Relaxed structures: Mg2AgAlTe4

In Mg2AgAlTe4, one Te atom in 20 was replaced by S, As or Sb. All runs used one cell of 40 atoms, in which the atoms and the lattice relaxed.

Mg2AgAlTe4 (I-42m), relaxed in revM06 (VASP):
{"group": "I-42m", "cell": {"a": 6.418, "c": 12.316}, "sites": [["Ag", "2a", 0, 0, 0], ["Al", "2b", 0, 0, 0.5], ["Mg", "4d", 0, 0.5, 0.25], ["Te", "8i", 0.2343, 0.2343, 0.3778]]}

S substituting for Te in Mg2AgAlTe4 (I-42m), 1 in 20, relaxed in r2SCAN (our DFT code):
40
Lattice="-9.6033 3.2043 -6.2101 9.5825 -3.185 -6.1684 -3.2116 -9.585 -6.1798" pbc="T T T"
Ag -3.243 -9.552 -18.534
Mg -3.248 -6.367 -15.467
Mg -0.203 -9.693 -15.275
Te -4.724 -8.11 -13.878
Te 1.602 -8.071 -13.87
Te -1.704 -4.684 -13.868
Al 3.165 -9.57 -12.388
Al -3.203 -3.15 -12.357
Ag -6.41 -6.44 -12.334
Ag 0.008 -6.318 -12.33
Te -1.676 -8.123 -10.956
Te 1.616 -11.12 -10.94
Te 4.677 -8.054 -10.872
Te -4.725 -4.701 -10.886
Te -11.118 -4.734 -10.836
Te 1.633 -4.631 -10.779
Te -1.662 -1.67 -10.82
Mg -0.01 -9.59 -9.283
Mg -3.163 -6.399 -9.337
Mg -6.444 -3.191 -9.303
Mg -3.26 0.016 -9.309
Mg 3.188 -6.359 -9.243
Mg 0.093 -3.017 -9.08
Te -4.859 -7.893 -7.707
Te 1.534 -7.945 -7.657
Te -1.472 -4.892 -7.699
Te 4.885 -4.813 -7.662
Te -4.917 -1.519 -7.674
S 1.406 -1.414 -7.687
Te -7.927 1.53 -7.69
Ag 3.037 -3.043 -6.356
Al 0.093 -0.103 -6.328
Al 0.003 -6.428 -6.158
Ag -3.202 -3.232 -6.226
Al -6.419 0.015 -6.163
Te -1.469 -1.544 -4.778
Te 1.541 -4.836 -4.748
Te -4.94 1.542 -4.623
Mg -3.148 -0.004 -3.153
Mg 0.008 -3.199 -3.101

S substituting for Te in Mg2AgAlTe4 (I-42m), 1 in 20, relaxed in PBEsol (our DFT code):
40
Lattice="-9.4963 3.1611 -6.2103 9.4778 -3.1452 -6.1735 -3.1826 -9.4845 -6.1844" pbc="T T T"
Ag -3.206 -9.457 -18.535
Mg -3.217 -6.305 -15.474
Mg -0.199 -9.603 -15.277
Te -4.696 -8.019 -13.872
Te 1.561 -7.961 -13.868
Te -1.677 -4.652 -13.861
Al 3.125 -9.462 -12.395
Al -3.176 -3.113 -12.361
Ag -6.338 -6.383 -12.344
Ag -0.002 -6.254 -12.343
Te 1.567 -11.016 -10.97
Te -1.645 -8.021 -10.975
Te 4.641 -7.944 -10.892
Te -4.698 -4.674 -10.909
Te -11.009 -4.716 -10.847
Te 1.589 -4.602 -10.805
Te -1.623 -1.641 -10.836
Mg -0.012 -9.487 -9.286
Mg -3.135 -6.335 -9.343
Mg -6.378 -3.157 -9.312
Mg -3.23 0.013 -9.319
Mg 3.151 -6.283 -9.247
Mg 0.096 -2.992 -9.08
Te -4.789 -7.83 -7.69
Te -1.477 -4.83 -7.692
Te 4.804 -4.724 -7.653
Te -4.84 -1.532 -7.665
S 1.415 -1.425 -7.67
Te -7.856 1.525 -7.676
Te 1.537 -7.878 -7.648
Ag 2.99 -2.991 -6.379
Al 0.093 -0.108 -6.322
Al 0.003 -6.362 -6.158
Ag -3.163 -3.205 -6.23
Al -6.345 0.004 -6.165
Te 1.544 -4.756 -4.776
Te -1.472 -1.553 -4.79
Te -4.865 1.541 -4.641
Mg -3.107 -0.004 -3.153
Mg 0.01 -3.17 -3.099

S substituting for Te in Mg2AgAlTe4 (I-42m), 1 in 20, relaxed in HSE06 (VASP):
40
Lattice="-9.6022 3.2015 -6.2061 9.5798 -3.1836 -6.1629 -3.211 -9.5773 -6.1766" pbc="T T T"
Ag -3.243 -9.546 -18.525
Mg -3.25 -6.363 -15.458
Mg -0.206 -9.686 -15.267
Te -4.719 -8.109 -13.871
Te 1.603 -8.071 -13.863
Te -1.71 -4.68 -13.86
Al 3.164 -9.563 -12.38
Ag -6.409 -6.434 -12.329
Ag 0.005 -6.317 -12.323
Al -3.204 -3.149 -12.349
Te 1.623 -11.104 -10.925
Te -1.681 -8.121 -10.946
Te 4.671 -8.051 -10.862
Te -4.722 -4.694 -10.877
Te -11.115 -4.727 -10.83
Te 1.633 -4.625 -10.772
Te -1.668 -1.672 -10.814
Mg -0.011 -9.58 -9.276
Mg -3.164 -6.393 -9.331
Mg -6.443 -3.189 -9.297
Mg -3.257 0.015 -9.301
Mg 3.185 -6.353 -9.237
Mg 0.091 -3.013 -9.076
Te -4.864 -7.883 -7.705
Te 1.528 -7.933 -7.653
Te -1.471 -4.889 -7.696
Te 4.889 -4.814 -7.66
Te -4.918 -1.517 -7.671
S 1.405 -1.413 -7.682
Te -7.922 1.524 -7.687
Ag 3.048 -3.052 -6.331
Al 0.095 -0.105 -6.326
Al 0 -6.421 -6.155
Ag -3.201 -3.229 -6.219
Al -6.417 0.013 -6.16
Te -1.465 -1.538 -4.772
Te 1.531 -4.839 -4.738
Te -4.944 1.539 -4.621
Mg -3.149 -0.002 -3.154
Mg 0.005 -3.195 -3.097

S substituting for Te in Mg2AgAlTe4 (I-42m), 1 in 20, relaxed in revM06 (VASP):
40
Lattice="-9.5885 3.2027 -6.1318 9.5646 -3.1801 -6.0842 -3.2048 -9.5649 -6.0969" pbc="T T T"
Mg -3.247 -6.349 -15.262
Mg -0.206 -9.659 -15.073
Te -4.705 -8.103 -13.712
Te 1.612 -8.067 -13.701
Te -1.717 -4.658 -13.704
Ag 6.339 -12.725 -12.161
Al 3.155 -9.553 -12.226
Ag -6.399 -6.425 -12.155
Al -3.192 -3.142 -12.193
Ag 0.017 -6.288 -12.149
Te 1.628 -11.089 -10.783
Te -1.688 -8.125 -10.797
Te 4.643 -8.06 -10.704
Te -11.084 -4.698 -10.678
Te -4.696 -4.666 -10.72
Te -1.677 -1.682 -10.656
Te 1.655 -4.595 -10.603
Mg -0.008 -9.573 -9.161
Mg -3.152 -6.385 -9.221
Mg -6.434 -3.18 -9.178
Mg -3.259 0.02 -9.189
Mg 3.185 -6.346 -9.11
Mg 0.082 -3.01 -8.955
Te -4.871 -7.854 -7.632
Te 1.516 -7.917 -7.57
Te -1.45 -4.904 -7.615
Te 4.906 -4.825 -7.575
Te -4.928 -1.494 -7.586
S 1.379 -1.385 -7.612
Te -7.899 1.514 -7.607
Ag 3.028 -3.04 -6.298
Al 0.085 -0.096 -6.249
Al 0.006 -6.418 -6.075
Ag -3.204 -3.236 -6.15
Al -6.409 0.023 -6.081
Te 1.529 -4.845 -4.671
Te -1.45 -1.527 -4.703
Te -4.953 1.525 -4.536
Mg 0.011 -3.195 -3.062
Mg -3.14 -0.005 -3.121

As substituting for Te in Mg2AgAlTe4 (I-42m), 1 in 20, relaxed in r2SCAN (our DFT code):
40
Lattice="-9.5922 3.1827 -6.1529 9.6353 -3.2117 -6.2335 -3.1997 -9.6562 -6.2043" pbc="T T T"
Ag -3.148 -9.684 -18.568
Mg -3.152 -6.495 -15.483
Mg -0.036 -9.792 -15.334
Te -4.688 -8.204 -13.917
Te 1.714 -8.102 -13.94
Te -1.633 -4.78 -13.886
Al 3.24 -9.621 -12.448
Ag -6.35 -6.523 -12.385
Ag 0.057 -6.458 -12.36
Al -3.125 -3.252 -12.358
Te 1.648 -11.169 -11.016
Te -1.68 -8.147 -10.93
Te 4.754 -8.124 -10.913
Te -4.702 -4.765 -10.903
Te 1.703 -4.731 -10.867
Te -11.077 -4.822 -10.816
Te -1.597 -1.737 -10.842
Mg 0.002 -9.653 -9.326
Mg -3.183 -6.469 -9.311
Mg 3.239 -6.433 -9.294
Mg -6.382 -3.209 -9.319
Mg -3.198 -0.041 -9.325
Mg 0.146 -3.174 -9.108
Te -4.872 -7.967 -7.68
Te 1.548 -7.988 -7.713
Te -1.511 -4.941 -7.698
Te 4.917 -4.88 -7.675
Te -4.88 -1.536 -7.676
As 1.493 -1.484 -7.675
Te -7.914 1.497 -7.664
Ag 3.101 -3.091 -6.407
Al 0.104 -0.125 -6.258
Al 0 -6.482 -6.209
Ag -3.179 -3.241 -6.191
Al -6.395 -0.017 -6.145
Te 1.523 -4.852 -4.805
Te -1.515 -1.528 -4.706
Te -4.893 1.53 -4.648
Mg -0.006 -3.218 -3.117
Mg -3.186 -0.009 -3.089

As substituting for Te in Mg2AgAlTe4 (I-42m), 1 in 20, relaxed in PBEsol (our DFT code):
40
Lattice="-9.4948 3.1467 -6.1442 9.5411 -3.1829 -6.2343 -3.1646 -9.5576 -6.2053" pbc="T T T"
Ag -3.108 -9.591 -18.555
Mg -3.114 -6.442 -15.477
Mg -0.026 -9.715 -15.322
Te -4.662 -8.096 -13.887
Te 1.682 -8.006 -13.923
Te -1.595 -4.756 -13.866
Al 3.214 -9.527 -12.443
Ag -6.285 -6.447 -12.38
Ag 0.058 -6.4 -12.363
Al -3.09 -3.222 -12.353
Te 1.623 -11.076 -11.024
Te -1.644 -8.05 -10.948
Te 4.735 -8.023 -10.927
Te -4.674 -4.735 -10.91
Te 1.665 -4.707 -10.884
Te -10.973 -4.804 -10.815
Te -1.555 -1.71 -10.848
Mg 0.008 -9.559 -9.33
Mg -3.15 -6.411 -9.311
Mg 3.21 -6.369 -9.297
Mg -6.317 -3.173 -9.312
Mg -3.156 -0.042 -9.318
Mg 0.153 -3.15 -9.105
Te -4.803 -7.908 -7.661
Te 1.55 -7.923 -7.701
Te -1.519 -4.874 -7.682
Te 4.85 -4.813 -7.664
Te -4.809 -1.539 -7.656
As 1.507 -1.511 -7.651
Te -7.855 1.501 -7.641
Ag 3.088 -3.077 -6.384
Al 0.107 -0.13 -6.271
Al -0.001 -6.417 -6.208
Ag -3.145 -3.208 -6.19
Al -6.33 -0.018 -6.142
Te 1.523 -4.785 -4.819
Te -1.518 -1.527 -4.723
Te -4.826 1.538 -4.662
Mg -0.005 -3.184 -3.12
Mg -3.155 -0.008 -3.091

As substituting for Te in Mg2AgAlTe4 (I-42m), 1 in 20, relaxed in HSE06 (VASP):
40
Lattice="-9.5762 3.1719 -6.132 9.6216 -3.2065 -6.219 -3.1961 -9.6424 -6.1904" pbc="T T T"
Ag -3.138 -9.679 -18.515
Mg -3.145 -6.491 -15.441
Mg -0.019 -9.779 -15.296
Te -4.673 -8.211 -13.889
Te 1.721 -8.092 -13.912
Te -1.636 -4.774 -13.851
Al 3.237 -9.604 -12.422
Ag -6.335 -6.521 -12.356
Ag 0.059 -6.451 -12.332
Al -3.115 -3.252 -12.322
Te 1.642 -11.138 -10.994
Te -1.684 -8.136 -10.898
Te 4.74 -8.121 -10.882
Te -4.691 -4.757 -10.875
Te -11.052 -4.818 -10.777
Te 1.706 -4.724 -10.835
Te -1.597 -1.745 -10.804
Mg -0.003 -9.634 -9.3
Mg -3.185 -6.461 -9.286
Mg 3.235 -6.424 -9.271
Mg -6.371 -3.201 -9.301
Mg -3.198 -0.048 -9.302
Mg 0.145 -3.186 -9.08
Te -4.87 -7.953 -7.661
Te 1.54 -7.971 -7.698
Te -1.51 -4.944 -7.68
Te 4.922 -4.881 -7.665
Te -4.879 -1.534 -7.659
As 1.484 -1.475 -7.656
Te -7.895 1.484 -7.642
Ag 3.117 -3.107 -6.377
Al -0.004 -6.476 -6.196
Ag -3.178 -3.24 -6.173
Al 0.099 -0.122 -6.223
Al -6.385 -0.023 -6.126
Te 1.505 -4.846 -4.797
Te -1.511 -1.525 -4.688
Te -4.886 1.518 -4.635
Mg -0.008 -3.211 -3.105
Mg -3.178 -0.008 -3.08

Sb substituting for Te in Mg2AgAlTe4 (I-42m), 1 in 20, spin-polarized, relaxed in r2SCAN (our DFT code):
40
Lattice="-9.6275 3.1685 -6.18 9.6787 -3.223 -6.2861 -3.2177 -9.6914 -6.2617" pbc="T T T"
Mg 0.125 -9.764 -15.568
Mg -3.142 -6.541 -15.59
Te -4.698 -8.224 -14.007
Te 1.769 -8.119 -14.039
Te -1.646 -4.818 -13.977
Al 3.26 -9.666 -12.537
Ag -6.372 -6.522 -12.503
Ag 0.035 -6.529 -12.48
Al -3.156 -3.288 -12.459
Ag 0.069 -0.067 -12.434
Te 1.671 -11.181 -11.063
Te 4.784 -8.174 -11.003
Te -1.704 -8.148 -10.966
Te -4.729 -4.793 -10.983
Te 1.73 -4.804 -11.014
Te -11.12 -4.852 -10.904
Te -1.636 -1.767 -10.941
Mg -0.007 -9.674 -9.387
Mg 3.244 -6.486 -9.401
Mg -6.388 -3.217 -9.383
Mg -3.18 -0.043 -9.369
Mg -3.241 -6.496 -9.349
Mg 0.053 -3.338 -9.309
Te 1.533 -7.987 -7.784
Te 4.931 -4.943 -7.79
Sb 1.538 -1.547 -7.762
Te -4.917 -8.018 -7.722
Te -1.57 -4.97 -7.736
Te -4.882 -1.545 -7.74
Te -7.943 1.483 -7.705
Al -0.018 -6.488 -6.272
Ag 3.259 -3.251 -6.273
Ag -3.206 -3.238 -6.215
Al 0.044 -0.062 -6.201
Al -6.412 -0.04 -6.207
Te 1.49 -4.877 -4.812
Te -1.55 -1.533 -4.696
Te -4.867 1.501 -4.738
Mg -0.019 -3.22 -3.117
Mg -3.217 -0.01 -3.089

Sb substituting for Te in Mg2AgAlTe4 (I-42m), 1 in 20, spin-polarized, relaxed in PBEsol (our DFT code):
40
Lattice="-9.5264 3.1347 -6.1692 9.5821 -3.1943 -6.2857 -3.1802 -9.5931 -6.2592" pbc="T T T"
Mg -3.099 -6.486 -15.578
Mg 0.128 -9.686 -15.543
Te -4.669 -8.118 -13.978
Te 1.739 -8.016 -14.024
Te -1.599 -4.795 -13.954
Al 3.237 -9.564 -12.536
Ag -6.306 -6.45 -12.493
Ag 0.048 -6.467 -12.473
Al -3.105 -3.264 -12.444
Ag 0.07 -0.073 -12.423
Te 1.642 -11.082 -11.079
Te 4.764 -8.074 -11.012
Te -1.666 -8.044 -10.981
Te -4.695 -4.765 -10.989
Te 1.698 -4.776 -11.02
Te -11.019 -4.838 -10.9
Te -1.583 -1.739 -10.937
Mg -0.007 -9.578 -9.391
Mg 3.218 -6.424 -9.396
Mg -6.315 -3.177 -9.383
Mg -3.14 -0.043 -9.367
Mg -3.206 -6.435 -9.342
Mg 0.071 -3.309 -9.285
Te 1.534 -7.926 -7.772
Te 4.872 -4.886 -7.766
Te -4.844 -7.958 -7.7
Te -1.578 -4.901 -7.712
Sb 1.559 -1.571 -7.715
Te -4.81 -1.543 -7.721
Te -7.883 1.488 -7.682
Al -0.024 -6.432 -6.27
Ag 3.239 -3.231 -6.271
Ag -3.175 -3.201 -6.21
Al 0.048 -0.067 -6.206
Al -6.345 -0.038 -6.201
Te 1.484 -4.81 -4.832
Te -1.557 -1.53 -4.71
Te -4.799 1.508 -4.747
Mg -0.021 -3.184 -3.122
Mg -3.189 -0.008 -3.084

Sb substituting for Te in Mg2AgAlTe4 (I-42m), 1 in 20, spin-polarized, relaxed in HSE06 (VASP):
40
Lattice="-9.6268 3.1648 -6.1755 9.6767 -3.2227 -6.2813 -3.2163 -9.6821 -6.2601" pbc="T T T"
Mg 0.132 -9.757 -15.562
Mg -3.142 -6.538 -15.581
Te -4.694 -8.221 -13.999
Te 1.773 -8.12 -14.031
Te -1.653 -4.811 -13.971
Al 3.258 -9.663 -12.529
Ag -6.373 -6.512 -12.496
Ag 0.034 -6.522 -12.477
Al -3.158 -3.285 -12.453
Ag 0.068 -0.07 -12.42
Te 1.674 -11.169 -11.053
Te 4.777 -8.176 -10.996
Te -1.707 -8.145 -10.958
Te -4.726 -4.784 -10.974
Te 1.733 -4.8 -11.006
Te -11.111 -4.843 -10.895
Te -1.645 -1.771 -10.932
Mg -0.007 -9.665 -9.382
Mg 3.242 -6.484 -9.398
Mg -6.391 -3.214 -9.379
Mg -3.182 -0.043 -9.36
Mg -3.241 -6.49 -9.343
Mg 0.047 -3.341 -9.309
Te 1.526 -7.975 -7.78
Te 4.937 -4.948 -7.797
Sb 1.525 -1.538 -7.769
Te -4.919 -8.007 -7.719
Te -1.567 -4.97 -7.733
Te -4.887 -1.542 -7.737
Te -7.94 1.478 -7.699
Al -0.017 -6.48 -6.267
Ag 3.285 -3.271 -6.254
Ag -3.208 -3.236 -6.212
Al 0.04 -0.058 -6.191
Al -6.412 -0.042 -6.205
Te 1.487 -4.873 -4.808
Te -1.545 -1.53 -4.693
Te -4.87 1.493 -4.735
Mg -0.017 -3.217 -3.114
Mg -3.213 -0.008 -3.09

Sb substituting for Te in Mg2AgAlTe4 (I-42m), 1 in 20, spin-polarized, relaxed in revM06 (VASP):
40
Lattice="-9.5982 3.1523 -6.1045 9.6537 -3.2104 -6.218 -3.2143 -9.6732 -6.1913" pbc="T T T"
Mg 0.139 -9.743 -15.401
Mg -3.129 -6.533 -15.41
Te -4.653 -8.245 -13.872
Te 1.789 -8.122 -13.903
Te -1.662 -4.799 -13.828
Al 3.249 -9.646 -12.392
Ag -6.337 -6.523 -12.376
Ag 0.031 -6.542 -12.337
Al -3.155 -3.283 -12.322
Ag 0.082 -0.077 -12.268
Te 1.677 -11.126 -10.909
Te 4.753 -8.175 -10.863
Te 1.739 -4.779 -10.882
Te -1.729 -8.15 -10.811
Te -11.065 -4.826 -10.758
Te -4.711 -4.761 -10.843
Te -1.663 -1.785 -10.8
Mg -0.012 -9.646 -9.266
Mg 3.227 -6.474 -9.305
Mg -6.381 -3.206 -9.28
Mg -3.175 -0.04 -9.261
Mg -3.254 -6.48 -9.239
Mg 0.042 -3.341 -9.218
Te 1.51 -7.945 -7.709
Te -1.552 -4.979 -7.673
Te 4.932 -4.948 -7.744
Te -4.886 -1.53 -7.672
Sb 1.5 -1.509 -7.731
Te -4.925 -7.994 -7.641
Te -7.903 1.455 -7.631
Al -0.019 -6.467 -6.2
Ag 3.308 -3.286 -6.149
Ag -3.194 -3.232 -6.142
Al 0.05 -0.068 -6.112
Al -6.393 -0.049 -6.137
Te 1.459 -4.872 -4.738
Te -4.864 1.477 -4.677
Te -1.528 -1.515 -4.62
Mg -0.026 -3.217 -3.069
Mg -3.206 -0.003 -3.054
